Relaxed structures: Si

A uniaxial stress strained pure Si along [110]. Positive strain is tensile. The atoms and the rest of the lattice relaxed, so that the only stress is the imposed one.

Si (Ia-3), relaxed in r2SCAN (our DFT code):
{"group": "Ia-3", "cell": {"a": 6.648}, "sites": [["Si", "16c", 0.1493, 0.1493, 0.1493]]}

Si (Ia-3), relaxed in TM (VASP):
{"group": "Ia-3", "cell": {"a": 6.572}, "sites": [["Si", "16c", 0.1476, 0.1476, 0.1476]]}

Si (Ia-3), relaxed in HSE06 (our DFT code):
{"group": "Ia-3", "cell": {"a": 6.624}, "sites": [["Si", "16c", 0.149, 0.149, 0.149]]}

Si (Ia-3), relaxed in LC-ωPBE (our DFT code):
{"group": "Ia-3", "cell": {"a": 6.57}, "sites": [["Si", "16c", 0.1495, 0.1495, 0.1495]]}

Si (Ia-3), -3% uniaxial strain along [110], relaxed in r2SCAN (our DFT code):
{"group": "C2/c", "cell": {"a": 9.12, "b": 6.682, "c": 6.568, "beta": 133.94}, "sites": [["Si", "8f", 0.1467, 0.149, 0.9991], ["Si", "8f", 0.1522, 0.3518, 0.3018]]}

Si (Ia-3), -3% uniaxial strain along [110], relaxed in PBEsol (GPAW):
{"group": "C2/c", "cell": {"a": 9.072, "b": 6.653, "c": 6.532, "beta": 133.87}, "sites": [["Si", "8f", 0.1444, 0.1476, 0.9988], ["Si", "8f", 0.1514, 0.354, 0.2998]]}

Si (Ia-3), -3% uniaxial strain along [110], relaxed in LDA (our DFT code):
{"group": "C2/c", "cell": {"a": 9.013, "b": 6.609, "c": 6.49, "beta": 133.88}, "sites": [["Si", "8f", 0.1446, 0.1477, 0.9988], ["Si", "8f", 0.1514, 0.3539, 0.2998]]}

Si (Ia-3), -3% uniaxial strain along [110], relaxed in TM (VASP):
{"group": "C2/c", "cell": {"a": 9.015, "b": 6.61, "c": 6.494, "beta": 133.92}, "sites": [["Si", "8f", 0.144, 0.1476, 0.4988], ["Si", "8f", 0.1513, 0.3544, 0.7993]]}

Si (Ia-3), -3% uniaxial strain along [110], relaxed in HSE06 (our DFT code):
{"group": "C2/c", "cell": {"a": 9.087, "b": 6.66, "c": 6.546, "beta": 133.94}, "sites": [["Si", "8f", 0.1462, 0.1489, 0.9989], ["Si", "8f", 0.1521, 0.3523, 0.3013]]}

Si (Ia-3), -3% uniaxial strain along [110], relaxed in LC-ωPBE (our DFT code):
{"group": "C2/c", "cell": {"a": 9.014, "b": 6.608, "c": 6.49, "beta": 133.97}, "sites": [["Si", "8f", 0.147, 0.1494, 0.9989], ["Si", "8f", 0.1524, 0.3517, 0.3019]]}

Si (Ia-3), -1.5% uniaxial strain along [110], relaxed in r2SCAN (our DFT code):
{"group": "C2/c", "cell": {"a": 9.261, "b": 6.664, "c": 6.609, "beta": 134.47}, "sites": [["Si", "8f", 0.148, 0.1492, 0.4995], ["Si", "8f", 0.1507, 0.3513, 0.8002]]}

Si (Ia-3), -1.5% uniaxial strain along [110], relaxed in PBEsol (GPAW):
{"group": "C2/c", "cell": {"a": 9.213, "b": 6.632, "c": 6.576, "beta": 134.46}, "sites": [["Si", "8f", 0.1018, 0.3971, 0.7021], ["Si", "8f", 0.1031, 0.1019, 0.4994]]}

Si (Ia-3), -1.5% uniaxial strain along [110], relaxed in LDA (our DFT code):
{"group": "C2/c", "cell": {"a": 9.153, "b": 6.588, "c": 6.533, "beta": 134.46}, "sites": [["Si", "8f", 0.1018, 0.3972, 0.702], ["Si", "8f", 0.103, 0.1019, 0.4994]]}

Si (Ia-3), -1.5% uniaxial strain along [110], relaxed in TM (VASP):
{"group": "C2/c", "cell": {"a": 9.154, "b": 6.589, "c": 6.535, "beta": 134.46}, "sites": [["Si", "8f", 0.1021, 0.3967, 0.7027], ["Si", "8f", 0.1034, 0.1022, 0.4994]]}

Si (Ia-3), -1.5% uniaxial strain along [110], relaxed in HSE06 (our DFT code):
{"group": "C2/c", "cell": {"a": 9.227, "b": 6.642, "c": 6.584, "beta": 134.47}, "sites": [["Si", "8f", 0.1476, 0.1489, 0.9995], ["Si", "8f", 0.1505, 0.3516, 0.2997]]}

Si (Ia-3), -1.5% uniaxial strain along [110], relaxed in LC-ωPBE (our DFT code):
{"group": "C2/c", "cell": {"a": 9.153, "b": 6.589, "c": 6.53, "beta": 134.49}, "sites": [["Si", "8f", 0.1483, 0.1495, 0.9995], ["Si", "8f", 0.151, 0.3511, 0.3005]]}

Si (Ia-3), +1.5% uniaxial strain along [110], relaxed in r2SCAN (our DFT code):
{"group": "C2/c", "cell": {"a": 9.376, "b": 6.63, "c": 6.689, "beta": 134.49}, "sites": [["Si", "8f", 0.148, 0.3501, 0.9989], ["Si", "8f", 0.1505, 0.1495, 0.3006]]}

Si (Ia-3), +1.5% uniaxial strain along [110], relaxed in PBEsol (GPAW):
{"group": "C2/c", "cell": {"a": 9.321, "b": 6.593, "c": 6.652, "beta": 134.47}, "sites": [["Si", "8f", 0.1012, 0.3979, 0.2018], ["Si", "8f", 0.1024, 0.1013, 0.9987]]}

Si (Ia-3), +1.5% uniaxial strain along [110], relaxed in LDA (our DFT code):
{"group": "C2/c", "cell": {"a": 9.261, "b": 6.551, "c": 6.609, "beta": 134.47}, "sites": [["Si", "8f", 0.1011, 0.398, 0.2017], ["Si", "8f", 0.1023, 0.1012, 0.9987]]}

Si (Ia-3), +1.5% uniaxial strain along [110], relaxed in TM (VASP):
{"group": "C2/c", "cell": {"a": 9.262, "b": 6.551, "c": 6.61, "beta": 134.47}, "sites": [["Si", "8f", 0.1015, 0.3975, 0.2023], ["Si", "8f", 0.1027, 0.1016, 0.9986]]}

Si (Ia-3), +1.5% uniaxial strain along [110], relaxed in HSE06 (our DFT code):
{"group": "C2/c", "cell": {"a": 9.342, "b": 6.605, "c": 6.664, "beta": 134.49}, "sites": [["Si", "8f", 0.1477, 0.3504, 0.9988], ["Si", "8f", 0.1502, 0.1492, 0.2999]]}

Si (Ia-3), +1.5% uniaxial strain along [110], relaxed in LC-ωPBE (our DFT code):
{"group": "C2/c", "cell": {"a": 9.269, "b": 6.548, "c": 6.611, "beta": 134.49}, "sites": [["Si", "8f", 0.1482, 0.3499, 0.9987], ["Si", "8f", 0.1506, 0.1497, 0.3008]]}

Si (Ia-3), +3% uniaxial strain along [110], relaxed in r2SCAN (our DFT code):
{"group": "C2/c", "cell": {"a": 9.351, "b": 6.613, "c": 6.73, "beta": 133.99}, "sites": [["Si", "8f", 0.147, 0.3497, 0.9981], ["Si", "8f", 0.1515, 0.1497, 0.3023]]}

Si (Ia-3), +3% uniaxial strain along [110], relaxed in PBEsol (GPAW):
{"group": "C2/c", "cell": {"a": 9.291, "b": 6.571, "c": 6.69, "beta": 133.95}, "sites": [["Si", "8f", 0.1003, 0.3981, 0.1997], ["Si", "8f", 0.1027, 0.1006, 0.9976]]}

Si (Ia-3), +3% uniaxial strain along [110], relaxed in LDA (our DFT code):
{"group": "C2/c", "cell": {"a": 9.232, "b": 6.529, "c": 6.647, "beta": 133.95}, "sites": [["Si", "8f", 0.1003, 0.3982, 0.1996], ["Si", "8f", 0.1026, 0.1006, 0.9976]]}

Si (Ia-3), +3% uniaxial strain along [110], relaxed in TM (VASP):
{"group": "C2/c", "cell": {"a": 9.233, "b": 6.529, "c": 6.649, "beta": 133.96}, "sites": [["Si", "8f", 0.1006, 0.3976, 0.2002], ["Si", "8f", 0.103, 0.1008, 0.9974]]}

Si (Ia-3), +3% uniaxial strain along [110], relaxed in HSE06 (our DFT code):
{"group": "C2/c", "cell": {"a": 9.317, "b": 6.587, "c": 6.706, "beta": 133.99}, "sites": [["Si", "8f", 0.1465, 0.3499, 0.9978], ["Si", "8f", 0.1513, 0.1493, 0.3017]]}

Si (Ia-3), +3% uniaxial strain along [110], relaxed in LC-ωPBE (our DFT code):
{"group": "C2/c", "cell": {"a": 9.246, "b": 6.53, "c": 6.654, "beta": 134.01}, "sites": [["Si", "8f", 0.1471, 0.3493, 0.9976], ["Si", "8f", 0.1517, 0.1498, 0.3024]]}

Si (Ia-3), +3% uniaxial strain along [110], other dimensions held, relaxed in r2SCAN (our DFT code):
{"group": "C2/c", "cell": {"a": 9.402, "b": 6.648, "c": 6.748, "beta": 134.15}, "sites": [["Si", "8f", 0.0992, 0.4, 0.1977], ["Si", "8f", 0.1007, 0.0996, 0.9985]]}

Si (Ia-3), +3% uniaxial strain along [110], other dimensions held, relaxed in PBEsol (GPAW):
{"group": "C2/c", "cell": {"a": 9.353, "b": 6.614, "c": 6.713, "beta": 134.15}, "sites": [["Si", "8f", 0.1003, 0.3986, 0.1999], ["Si", "8f", 0.1021, 0.1007, 0.9981]]}

Si (Ia-3), +3% uniaxial strain along [110], other dimensions held, relaxed in LDA (our DFT code):
{"group": "C2/c", "cell": {"a": 9.292, "b": 6.57, "c": 6.67, "beta": 134.15}, "sites": [["Si", "8f", 0.1002, 0.3986, 0.1997], ["Si", "8f", 0.102, 0.1005, 0.9981]]}

Si (Ia-3), +3% uniaxial strain along [110], other dimensions held, relaxed in TM (VASP):
{"group": "C2/c", "cell": {"a": 9.294, "b": 6.572, "c": 6.671, "beta": 134.15}, "sites": [["Si", "8f", 0.1006, 0.3981, 0.2003], ["Si", "8f", 0.1024, 0.1008, 0.9979]]}

Si (Ia-3), +3% uniaxial strain along [110], other dimensions held, relaxed in HSE06 (our DFT code):
{"group": "C2/c", "cell": {"a": 9.368, "b": 6.624, "c": 6.724, "beta": 134.15}, "sites": [["Si", "8f", 0.0995, 0.3996, 0.1983], ["Si", "8f", 0.1009, 0.0998, 0.9982]]}

Si (Ia-3), +3% uniaxial strain along [110], other dimensions held, relaxed in LC-ωPBE (our DFT code):
{"group": "C2/c", "cell": {"a": 9.293, "b": 6.571, "c": 6.67, "beta": 134.15}, "sites": [["Si", "8f", 0.0992, 0.4001, 0.1975], ["Si", "8f", 0.1003, 0.0993, 0.9981]]}
